Relaxed structures: ZrTiNO

One point defect at a time was put into ZrTiNO: Ti vacancy; Zr vacancy; Ti-on-Zr antisite. The perfect cell has 28 atoms. Its lattice was held, and the atoms relaxed.

ZrTiNO (R3m), relaxed in r2SCAN (VASP):
{"group": "R3m", "cell": {"a": 3.123, "c": 15.568}, "sites": [["N", "3a", 0, 0, 0.7412], ["O", "3a", 0, 0, 0.2554], ["Ti", "3a", 0, 0, 0.0102], ["Zr", "3a", 0, 0, 0.4933]]}

ZrTiNO (R3m), relaxed in PBEsol (VASP):
{"group": "R3m", "cell": {"a": 3.102, "c": 15.408}, "sites": [["N", "3a", 0, 0, 0.2586], ["O", "3a", 0, 0, 0.7447], ["Ti", "3a", 0, 0, 0.9904], ["Zr", "3a", 0, 0, 0.5064]]}

A neutral Ti vacancy in ZrTiNO (R3m), 28-atom cell, relaxed in r2SCAN (VASP):
{"group": "R3", "cell": {"a": 8.262, "c": 15.568}, "sites": [["N", "3a", 0, 0, 0.7371], ["N", "9b", 0.051, 0.8104, 0.409], ["N", "9b", 0.1361, 0.4167, 0.7457], ["O", "3a", 0, 0, 0.2525], ["O", "9b", 0.0587, 0.7948, 0.9195], ["O", "9b", 0.1402, 0.4289, 0.2531], ["Ti", "9b", 0.0513, 0.8079, 0.6783], ["Ti", "9b", 0.1435, 0.4245, 0.0098], ["Zr", "3a", 0, 0, 0.4925], ["Zr", "9b", 0.052, 0.8169, 0.1557], ["Zr", "9b", 0.1603, 0.4376, 0.4984]]}

A neutral Ti vacancy in ZrTiNO (R3m), 28-atom cell, relaxed in PBEsol (VASP):
{"group": "R3", "cell": {"a": 8.207, "c": 15.408}, "sites": [["N", "3a", 0, 0, 0.26], ["N", "9b", 0.0519, 0.2483, 0.9218], ["N", "9b", 0.143, 0.7159, 0.2582], ["O", "3a", 0, 0, 0.7476], ["O", "9b", 0.046, 0.238, 0.4129], ["O", "9b", 0.1319, 0.7256, 0.747], ["Ti", "9b", 0.0519, 0.2428, 0.6573], ["Ti", "9b", 0.1421, 0.7178, 0.9891], ["Zr", "3a", 0, 0, 0.507], ["Zr", "9b", 0.0568, 0.2327, 0.1684], ["Zr", "9b", 0.149, 0.7172, 0.5103]]}

A neutral Zr vacancy in ZrTiNO (R3m), 28-atom cell, relaxed in r2SCAN (VASP):
{"group": "R3", "cell": {"a": 8.262, "c": 15.568}, "sites": [["N", "3a", 0, 0, 0.6063], ["N", "9b", 0.0491, 0.8053, 0.2652], ["N", "9b", 0.1429, 0.4267, 0.598], ["O", "3a", 0, 0, 0.1137], ["O", "9b", 0.0454, 0.8087, 0.7781], ["O", "9b", 0.1331, 0.4133, 0.1133], ["Ti", "3a", 0, 0, 0.8687], ["Ti", "9b", 0.0559, 0.8307, 0.5288], ["Ti", "9b", 0.1484, 0.437, 0.8701], ["Zr", "9b", 0.0519, 0.8091, 0.0166], ["Zr", "9b", 0.1385, 0.4218, 0.3501]]}

A neutral Zr vacancy in ZrTiNO (R3m), 28-atom cell, relaxed in PBEsol (VASP):
{"group": "R3", "cell": {"a": 8.207, "c": 15.408}, "sites": [["N", "3a", 0, 0, 0.8248], ["N", "9b", 0.0477, 0.239, 0.4971], ["N", "9b", 0.1399, 0.7152, 0.8295], ["O", "3a", 0, 0, 0.3146], ["O", "9b", 0.0533, 0.2518, 0.9819], ["O", "9b", 0.1416, 0.7123, 0.3166], ["Ti", "3a", 0, 0, 0.5609], ["Ti", "9b", 0.0439, 0.2294, 0.2261], ["Ti", "9b", 0.161, 0.723, 0.5664], ["Zr", "9b", 0.0499, 0.2437, 0.7448], ["Zr", "9b", 0.1419, 0.7179, 0.0783]]}

A neutral Ti-on-Zr antisite in ZrTiNO (R3m), 28-atom cell, relaxed in r2SCAN (VASP):
{"group": "R3", "cell": {"a": 8.262, "c": 15.568}, "sites": [["N", "3a", 0, 0, 0.6025], ["N", "9b", 0.0465, 0.8118, 0.2683], ["N", "9b", 0.1423, 0.4268, 0.5971], ["O", "3a", 0, 0, 0.1138], ["O", "9b", 0.0469, 0.8085, 0.7792], ["O", "9b", 0.1509, 0.4376, 0.1098], ["Ti", "3a", 0, 0, 0.3427], ["Ti", "3a", 0, 0, 0.8684], ["Ti", "9b", 0.0435, 0.8111, 0.5335], ["Ti", "9b", 0.1452, 0.4316, 0.8678], ["Zr", "9b", 0.0481, 0.8103, 0.0173], ["Zr", "9b", 0.1398, 0.4258, 0.3513]]}

A neutral Ti-on-Zr antisite in ZrTiNO (R3m), 28-atom cell, relaxed in PBEsol (VASP):
{"group": "R3", "cell": {"a": 8.207, "c": 15.408}, "sites": [["N", "3a", 0, 0, 0.8265], ["N", "9b", 0.0488, 0.2395, 0.4974], ["N", "9b", 0.146, 0.7132, 0.827], ["O", "3a", 0, 0, 0.3154], ["O", "9b", 0.0458, 0.2274, 0.9855], ["O", "9b", 0.1419, 0.7137, 0.316], ["Ti", "3a", 0, 0, 0.086], ["Ti", "3a", 0, 0, 0.5609], ["Ti", "9b", 0.0471, 0.2357, 0.2282], ["Ti", "9b", 0.1435, 0.7101, 0.5619], ["Zr", "9b", 0.0478, 0.2408, 0.7436], ["Zr", "9b", 0.1432, 0.7153, 0.0776]]}
